Relaxed structures: NaSrAs

In NaSrAs, a fraction x of the Sr atoms was replaced by Ba. Every composition used one cell of 12 atoms with 4 of these sites, and the atoms and the lattice relaxed.

NaSrAs (F-43m), relaxed in PBEsol+D3(BJ) (VASP):
{"group": "F-43m", "cell": {"a": 7.034}, "sites": [["As", "4c", 0.25, 0.25, 0.25], ["Na", "4a", 0, 0, 0], ["Sr", "4b", 0, 0, 0.5]]}

NaSrAs (F-43m), relaxed in SCAN+rVV10 (VASP):
{"group": "F-43m", "cell": {"a": 7.168}, "sites": [["As", "4c", 0.25, 0.25, 0.25], ["Na", "4a", 0, 0, 0], ["Sr", "4b", 0, 0, 0.5]]}

NaSrAs (F-43m), relaxed in r2SCAN+SOC (our DFT code):
{"group": "F-43m", "cell": {"a": 7.198}, "sites": [["As", "4c", 0.25, 0.25, 0.25], ["Na", "4a", 0, 0, 0], ["Sr", "4b", 0, 0, 0.5]]}

NaSrAs (F-43m), relaxed in CAM-B3LYP (VASP):
{"group": "F-43m", "cell": {"a": 7.19}, "sites": [["As", "4c", 0.25, 0.25, 0.25], ["Na", "4a", 0, 0, 0], ["Sr", "4b", 0, 0, 0.5]]}

NaSrAs (F-43m), relaxed in optB88-vdW (CP2K):
{"group": "F-43m", "cell": {"a": 7.204}, "sites": [["As", "4c", 0.25, 0.25, 0.25], ["Na", "4a", 0, 0, 0], ["Sr", "4b", 0, 0, 0.5]]}

Na4BaSr3As4 (P-43m), relaxed in PBEsol (our DFT code):
{"group": "P-43m", "cell": {"a": 7.206}, "sites": [["As", "4e", 0.245, 0.245, 0.245], ["Ba", "1b", 0.5, 0.5, 0.5], ["Na", "1a", 0, 0, 0], ["Na", "3c", 0, 0.5, 0.5], ["Sr", "3d", 0, 0, 0.5]]}

Na4BaSr3As4 (P-43m), relaxed in r2SCAN+SOC (our DFT code):
{"group": "P-43m", "cell": {"a": 7.271}, "sites": [["As", "4e", 0.2447, 0.2447, 0.2447], ["Ba", "1b", 0.5, 0.5, 0.5], ["Na", "1a", 0, 0, 0], ["Na", "3c", 0, 0.5, 0.5], ["Sr", "3d", 0, 0, 0.5]]}

Na4BaSr3As4 (P-43m), relaxed in CAM-B3LYP (VASP):
{"group": "P-43m", "cell": {"a": 7.268}, "sites": [["As", "4e", 0.2446, 0.2446, 0.2446], ["Ba", "1b", 0.5, 0.5, 0.5], ["Na", "1a", 0, 0, 0], ["Na", "3c", 0, 0.5, 0.5], ["Sr", "3d", 0, 0, 0.5]]}

Na4BaSr3As4 (P-43m), relaxed in HSE06 (our DFT code):
{"group": "P-43m", "cell": {"a": 7.275}, "sites": [["As", "4e", 0.245, 0.245, 0.245], ["Ba", "1b", 0.5, 0.5, 0.5], ["Na", "1a", 0, 0, 0], ["Na", "3c", 0, 0.5, 0.5], ["Sr", "3d", 0, 0, 0.5]]}

Na2BaSrAs2 (P-4m2), relaxed in r2SCAN (our DFT code):
{"group": "P-4m2", "cell": {"a": 5.193, "c": 7.344}, "sites": [["As", "2g", 0, 0.5, 0.7609], ["Ba", "1d", 0, 0, 0.5], ["Na", "1a", 0, 0, 0], ["Na", "1c", 0.5, 0.5, 0.5], ["Sr", "1b", 0.5, 0.5, 0]]}

Na2BaSrAs2 (P-4m2), relaxed in PBEsol (our DFT code):
{"group": "P-4m2", "cell": {"a": 5.142, "c": 7.272}, "sites": [["As", "2g", 0, 0.5, 0.7602], ["Ba", "1d", 0, 0, 0.5], ["Na", "1a", 0, 0, 0], ["Na", "1c", 0.5, 0.5, 0.5], ["Sr", "1b", 0.5, 0.5, 0]]}

Na2BaSrAs2 (P-4m2), relaxed in PBEsol+D3(BJ) (VASP):
{"group": "P-4m2", "cell": {"a": 5.063, "c": 7.159}, "sites": [["As", "2g", 0, 0.5, 0.7604], ["Ba", "1d", 0, 0, 0.5], ["Na", "1a", 0, 0, 0], ["Na", "1c", 0.5, 0.5, 0.5], ["Sr", "1b", 0.5, 0.5, 0]]}

Na2BaSrAs2 (P-4m2), relaxed in SCAN+rVV10 (VASP):
{"group": "P-4m2", "cell": {"a": 5.162, "c": 7.299}, "sites": [["As", "2g", 0, 0.5, 0.7608], ["Ba", "1d", 0, 0, 0.5], ["Na", "1a", 0, 0, 0], ["Na", "1c", 0.5, 0.5, 0.5], ["Sr", "1b", 0.5, 0.5, 0]]}

Na2BaSrAs2 (P-4m2), relaxed in r2SCAN+SOC (our DFT code):
{"group": "P-4m2", "cell": {"a": 5.193, "c": 7.344}, "sites": [["As", "2g", 0, 0.5, 0.761], ["Ba", "1d", 0, 0, 0.5], ["Na", "1a", 0, 0, 0], ["Na", "1c", 0.5, 0.5, 0.5], ["Sr", "1b", 0.5, 0.5, 0]]}

Na2BaSrAs2 (P-4m2), relaxed in CAM-B3LYP (VASP):
{"group": "P-4m2", "cell": {"a": 5.195, "c": 7.348}, "sites": [["As", "2g", 0, 0.5, 0.7611], ["Ba", "1d", 0, 0, 0.5], ["Na", "1a", 0, 0, 0], ["Na", "1c", 0.5, 0.5, 0.5], ["Sr", "1b", 0.5, 0.5, 0]]}

Na2BaSrAs2 (P-4m2), relaxed in optB88-vdW (CP2K):
{"group": "P-4m2", "cell": {"a": 5.198, "c": 7.35}, "sites": [["As", "2g", 0, 0.5, 0.7615], ["Ba", "1d", 0, 0, 0.5], ["Na", "1a", 0, 0, 0], ["Na", "1c", 0.5, 0.5, 0.5], ["Sr", "1b", 0.5, 0.5, 0]]}

Na4Ba3SrAs4 (P-43m), relaxed in PBEsol (our DFT code):
{"group": "P-43m", "cell": {"a": 7.337}, "sites": [["As", "4e", 0.2448, 0.2448, 0.7552], ["Ba", "3c", 0, 0.5, 0.5], ["Na", "1b", 0.5, 0.5, 0.5], ["Na", "3d", 0, 0, 0.5], ["Sr", "1a", 0, 0, 0]]}

Na4Ba3SrAs4 (P-43m), relaxed in r2SCAN+SOC (our DFT code):
{"group": "P-43m", "cell": {"a": 7.416}, "sites": [["As", "4e", 0.2444, 0.2444, 0.7556], ["Ba", "3c", 0, 0.5, 0.5], ["Na", "1b", 0.5, 0.5, 0.5], ["Na", "3d", 0, 0, 0.5], ["Sr", "1a", 0, 0, 0]]}

Na4Ba3SrAs4 (P-43m), relaxed in CAM-B3LYP (VASP):
{"group": "P-43m", "cell": {"a": 7.421}, "sites": [["As", "4e", 0.2444, 0.2444, 0.7556], ["Ba", "3c", 0, 0.5, 0.5], ["Na", "1b", 0.5, 0.5, 0.5], ["Na", "3d", 0, 0, 0.5], ["Sr", "1a", 0, 0, 0]]}

Na4Ba3SrAs4 (P-43m), relaxed in HSE06 (our DFT code):
{"group": "P-43m", "cell": {"a": 7.415}, "sites": [["As", "4e", 0.2448, 0.2448, 0.7552], ["Ba", "3c", 0, 0.5, 0.5], ["Na", "1b", 0.5, 0.5, 0.5], ["Na", "3d", 0, 0, 0.5], ["Sr", "1a", 0, 0, 0]]}

NaBaAs (F-43m), relaxed in SCAN+rVV10 (VASP):
{"group": "F-43m", "cell": {"a": 7.43}, "sites": [["As", "4c", 0.25, 0.25, 0.25], ["Ba", "4b", 0, 0, 0.5], ["Na", "4a", 0, 0, 0]]}

NaBaAs (F-43m), relaxed in r2SCAN+SOC (our DFT code):
{"group": "F-43m", "cell": {"a": 7.49}, "sites": [["As", "4c", 0.25, 0.25, 0.25], ["Ba", "4b", 0, 0, 0.5], ["Na", "4a", 0, 0, 0]]}

NaBaAs (F-43m), relaxed in CAM-B3LYP (VASP):
{"group": "F-43m", "cell": {"a": 7.498}, "sites": [["As", "4c", 0.25, 0.25, 0.25], ["Ba", "4b", 0, 0, 0.5], ["Na", "4a", 0, 0, 0]]}

NaBaAs (F-43m), relaxed in HSE06 (our DFT code):
{"group": "F-43m", "cell": {"a": 7.485}, "sites": [["As", "4c", 0.25, 0.25, 0.25], ["Ba", "4b", 0, 0, 0.5], ["Na", "4a", 0, 0, 0]]}

NaBaAs (F-43m), relaxed in optB88-vdW (CP2K):
{"group": "F-43m", "cell": {"a": 7.498}, "sites": [["As", "4c", 0.25, 0.25, 0.25], ["Ba", "4b", 0, 0, 0.5], ["Na", "4a", 0, 0, 0]]}
